Crystal record: ZnTiN2 (I41/amd)

ZnTiN2 was modelled from MgTiN2 (I41/amd) by replacing Mg by Zn.

How was it computed?
r2SCAN: meta-GGA DFT (VASP), gave the structure
PBEsol: plane-wave DFT (VASP), relaxed for itself
RPA@r2SCAN: random-phase approximation (VASP), at the r2SCAN geometry
PET-MAD-S 1.6: machine-learned potential, relaxed for itself

Computing times, on virtual CPUs of a shared AMD EPYC server
Method | k-points | One run
r2SCAN (VASP) | 12×12×12 | not given
PBEsol (VASP) | 12×12×12 | not given
TM (VASP) | 12×12×12 | not given
r2SCAN (our DFT code) | 12×12×12 | 30 s on 1 CPU
HSE06 (our DFT code) | 10×10×10 | 36 s on 8 CPUs
RPA@r2SCAN (VASP) | n/a | not given
PET-MAD-S 1.6 | n/a | under 1 s on 1 CPU
One run is the wall time to compute the 8-atom cell from scratch, at fixed geometry with those k-points, plus any analysis of its bands, orbitals and charges, which differs between methods. The RPA's time for a cell covers about twenty starts of its program, on the primitive cell and several k-meshes, which count as one run.

A machine-learned potential finds that this structure, once disturbed, distorts and gains at least 147 meV per atom. The RPA's numerical error is about 5 meV per atom in a crystal with a clear gap and 15 in one without, or at times three times that, so it doesn't resolve smaller differences. Optical values are for the mean permittivity over polarisations, from direct transitions, broadened by 0.1 eV or more, and lack excitons, local fields and phonons. They have a k-mesh of their own (20×20×20), which can leave them a few per cent off. Free electrons have Gaussian fillings of 0.2 eV here, and an assumed damping of 0.1 eV. In tests on known metals, the reflectance of orange or red light was typically 5 points off, but up to 30 in coloured ones such as copper and gold. In tests on known crystals, the index and extinction at 193 nm were typically 0.1 off, and at times 0.6. The density of states is a broadened average over interpolated bands, and can be 20% or more from the value at the Fermi level itself.

What does the calculation predict?
Formation energy (eV/atom): r2SCAN gives −0.970, PBEsol gives −0.864, RPA@r2SCAN gives −0.811, PET-MAD-S 1.6 gives −0.981
Volume per atom (Å³): r2SCAN gives 9.88, PBEsol gives 9.71, PET-MAD-S 1.6 gives 9.81
Reflectance at 589 nm (%): r2SCAN gives 46.1, PBEsol gives 48.4
Refractive index at 589 nm: r2SCAN gives 4.89, PBEsol gives 4.32
Extinction coefficient at 193 nm: r2SCAN gives 1.89, PBEsol gives 2.24
Bulk modulus (GPa): PET-MAD-S 1.6 gives 203
Density of states at E_F (states/eV per atom): r2SCAN gives 0.04, PBEsol gives 0.08

It has no band gap in r2SCAN, and the states at the Fermi level are mainly N p and Ti d.

What is known of its stability?
At 0 K, PBEsol in our DFT code finds it unstable, with imaginary vibration at the zone centre (down to 162i cm⁻¹).

Where are the atoms?
Tetragonal, I41/amd (No. 141, origin choice 1), with a = 4.205 Å, c = 8.941 Å
N 8e (0, 0, 0.231)
Zn 4b (0, 0, 1/2)
Ti 4a (0, 0, 0)